Relaxed structures: Nb

In pure Nb, every Nb atom was replaced by V, Ta or W. Each began in the structure of Nb, and the atoms and the lattice relaxed within its symmetry.

Nb (Im-3m), relaxed in RPBE (SIESTA):
{"group": "Im-3m", "cell": {"a": 3.332}, "sites": [["Nb", "2a", 0, 0, 0]]}

V (Im-3m), relaxed in RPBE (SIESTA):
{"group": "Im-3m", "cell": {"a": 3.031}, "sites": [["V", "2a", 0, 0, 0]]}
